Relaxed structures: ZrTiVN3

Films of ZrTiVN3 with (11-20) faces were cut to different thicknesses. Each has the bulk's composition, and bare surfaces. The in-plane lattice was held at the bulk's, and all atoms relaxed.

The (11-20) surface of ZrTiVN3 (P3m1), 4.6 Å film, relaxed in PBEsol:
18
Lattice="7.3769 0 0 0 5.2608 0 0 0 16.0371" pbc="T T F"
N 3.608 2.589 6.485
Zr 4.897 4.375 6.482
N 6.339 0.95 6.556
N 1.186 4.329 6.576
Ti 2.364 0.785 6.672
V 0.082 2.739 6.838
V 7.337 0.056 8.019
N 1.26 1.713 8.019
Zr 4.919 1.766 8.019
Ti 2.437 3.457 8.019
N 6.17 3.608 8.019
N 3.628 5.214 8.019
V 0.082 2.739 9.199
Ti 2.364 0.785 9.365
N 6.339 0.95 9.481
N 1.186 4.329 9.461
N 3.608 2.589 9.553
Zr 4.897 4.375 9.555

The (11-20) surface of ZrTiVN3 (P3m1), 4.6 Å film, relaxed in r2SCAN:
18
Lattice="7.4118 0 0 0 5.3079 0 0 0 16.0371" pbc="T T F"
N 3.652 2.622 6.468
Zr 4.847 4.388 6.452
N 6.385 0.949 6.596
N 1.217 4.391 6.587
Ti 2.38 0.759 6.652
V 0.112 2.807 6.912
V 7.322 0.04 8.019
N 1.337 1.68 8.019
Zr 4.964 1.787 8.019
Ti 2.431 3.478 8.019
N 6.111 3.697 8.019
N 3.649 5.258 8.019
V 0.112 2.807 9.125
Ti 2.38 0.759 9.385
N 6.385 0.949 9.442
N 1.217 4.391 9.45
N 3.652 2.622 9.569
Zr 4.847 4.388 9.585

The (11-20) surface of ZrTiVN3 (P3m1), 6.1 Å film, relaxed in PBEsol:
24
Lattice="7.3769 0 0 0 5.2608 0 0 0 17.5557" pbc="T T F"
Zr 4.956 4.383 6.45
N 6.298 0.921 6.506
N 3.587 2.624 6.506
N 1.179 4.339 6.545
Ti 2.327 0.794 6.714
V 0.083 2.713 6.887
V 0.028 0.03 7.849
Zr 4.929 1.762 7.949
Ti 2.42 3.473 7.925
N 3.617 5.22 7.943
N 6.235 3.586 8.002
N 1.225 1.716 8.054
N 1.225 4.347 9.502
Ti 2.42 0.843 9.63
N 6.235 0.956 9.554
N 3.617 2.59 9.613
Zr 4.929 4.393 9.606
V 0.028 2.661 9.707
V 0.083 0.083 10.669
Ti 2.327 3.424 10.841
N 1.179 1.709 11.011
N 6.298 3.552 11.05
N 3.587 5.255 11.05
Zr 4.956 1.753 11.106

The (11-20) surface of ZrTiVN3 (P3m1), 6.1 Å film, relaxed in r2SCAN:
24
Lattice="7.4118 0 0 0 5.3079 0 0 0 17.5557" pbc="T T F"
Zr 4.971 4.385 6.393
N 6.299 0.866 6.523
N 3.62 2.658 6.507
N 1.202 4.395 6.501
Ti 2.325 0.774 6.704
V 0.114 2.841 6.858
V 0.028 0.047 7.824
Zr 4.955 1.76 7.94
Ti 2.425 3.504 7.911
N 3.64 5.262 7.939
N 1.224 1.74 8.035
N 6.257 3.615 8.008
N 6.257 0.961 9.547
N 1.224 4.394 9.521
Ti 2.425 0.85 9.644
N 3.64 2.608 9.617
Zr 4.955 4.414 9.616
V 0.028 2.701 9.732
V 0.114 0.187 10.698
Ti 2.325 3.428 10.852
N 3.62 0.004 11.049
N 6.299 3.52 11.033
N 1.202 1.741 11.054
Zr 4.971 1.731 11.163

The (11-20) surface of ZrTiVN3 (P3m1), 7.6 Å film, relaxed in PBEsol:
30
Lattice="7.3769 0 0 0 5.2608 0 0 0 19.0742" pbc="T T F"
N 6.324 0.922 6.533
N 3.565 2.599 6.474
Zr 4.861 4.332 6.45
N 1.193 4.364 6.565
Ti 2.347 0.829 6.713
V 0.114 2.777 6.868
V 7.35 0.055 7.801
Zr 4.923 1.771 7.896
Ti 2.399 3.476 7.962
N 6.247 3.572 7.989
N 3.608 5.235 7.966
N 1.218 1.711 8.053
Ti 2.395 0.771 9.537
N 6.319 0.905 9.537
V 0.129 2.604 9.537
N 3.626 2.588 9.537
N 1.237 4.35 9.537
Zr 4.962 4.409 9.537
N 1.218 1.711 11.021
Ti 2.399 3.476 11.112
N 6.247 3.572 11.085
N 3.608 5.235 11.108
Zr 4.923 1.771 11.178
V 7.35 0.055 11.273
V 0.114 2.777 12.206
Ti 2.347 0.829 12.361
N 6.324 0.922 12.541
N 1.193 4.364 12.509
N 3.565 2.599 12.6
Zr 4.861 4.332 12.624

The (11-20) surface of ZrTiVN3 (P3m1), 7.6 Å film, relaxed in r2SCAN:
30
Lattice="7.4118 0 0 0 5.3079 0 0 0 19.0742" pbc="T T F"
Zr 4.849 4.315 6.399
N 3.582 2.624 6.468
N 1.23 4.441 6.532
N 6.342 0.873 6.568
Ti 2.363 0.826 6.697
V 0.158 2.905 6.841
V 7.37 0.051 7.781
Zr 4.952 1.777 7.879
N 1.225 1.72 8.026
Ti 2.398 3.507 7.962
N 6.265 3.598 7.981
N 3.635 5.279 7.957
Ti 2.389 0.777 9.537
N 6.326 0.921 9.537
V 0.106 2.639 9.537
N 3.654 2.605 9.537
N 1.275 4.403 9.537
Zr 4.984 4.444 9.537
N 1.225 1.72 11.048
Ti 2.398 3.507 11.112
N 6.265 3.598 11.094
N 3.635 5.279 11.118
Zr 4.952 1.777 11.195
V 7.37 0.051 11.293
V 0.158 2.905 12.233
Ti 2.363 0.826 12.377
N 6.342 0.873 12.506
N 1.23 4.441 12.542
N 3.582 2.624 12.606
Zr 4.849 4.315 12.676

The (11-20) surface of ZrTiVN3 (P3m1), 9.1 Å film, relaxed in PBEsol:
36
Lattice="7.3769 0 0 0 5.2608 0 0 0 20.5928" pbc="T T F"
Zr 4.868 4.338 6.448
N 6.311 0.925 6.499
N 3.547 2.613 6.5
N 1.206 4.359 6.555
Ti 2.35 0.822 6.707
V 0.121 2.758 6.875
V 7.343 0.037 7.755
Zr 4.926 1.766 7.894
Ti 2.394 3.492 8.007
N 6.249 3.567 7.974
N 3.607 5.236 7.961
N 1.206 1.702 8.051
Ti 2.376 0.84 9.53
N 6.311 0.893 9.498
N 3.606 2.608 9.546
N 1.22 4.367 9.544
Zr 4.967 4.402 9.496
V 0.094 2.621 9.612
N 1.22 1.737 11.048
N 3.606 5.238 11.047
V 0.094 5.251 10.981
Zr 4.967 1.772 11.096
Ti 2.376 3.47 11.063
N 6.311 3.523 11.095
N 1.206 4.332 12.542
Ti 2.394 0.862 12.586
N 6.249 0.937 12.618
N 3.607 2.605 12.632
Zr 4.926 4.396 12.699
V 7.343 2.667 12.838
V 0.121 0.128 13.718
Ti 2.35 3.452 13.886
N 1.206 1.729 14.038
Zr 4.868 1.708 14.144
N 6.311 3.555 14.093
N 3.547 5.243 14.093

The (11-20) surface of ZrTiVN3 (P3m1), 9.1 Å film, relaxed in r2SCAN:
36
Lattice="7.4118 0 0 0 5.3079 0 0 0 20.5928" pbc="T T F"
Zr 4.837 4.343 6.385
N 6.334 0.898 6.505
N 3.566 2.647 6.486
N 1.234 4.422 6.519
Ti 2.366 0.806 6.674
V 0.158 2.859 6.847
V 7.367 0.045 7.708
Zr 4.954 1.777 7.853
N 6.264 3.602 7.945
N 1.213 1.711 8.025
Ti 2.394 3.518 7.988
N 3.632 5.28 7.952
Ti 2.375 0.849 9.519
N 6.319 0.903 9.487
N 3.638 2.623 9.538
N 1.247 4.401 9.546
Zr 4.999 4.441 9.484
V 0.102 2.647 9.605
N 1.247 1.747 11.047
V 0.102 5.301 10.988
Zr 4.999 1.787 11.109
Ti 2.375 3.503 11.074
N 6.319 3.557 11.106
N 3.638 5.277 11.054
Ti 2.394 0.864 12.604
N 6.264 0.948 12.648
N 3.632 2.627 12.641
N 1.213 4.364 12.568
Zr 4.954 4.431 12.74
V 7.367 2.699 12.884
V 0.158 0.205 13.746
Ti 2.366 3.46 13.919
N 1.234 1.768 14.074
N 6.334 3.552 14.088
N 3.566 5.301 14.107
Zr 4.837 1.689 14.208
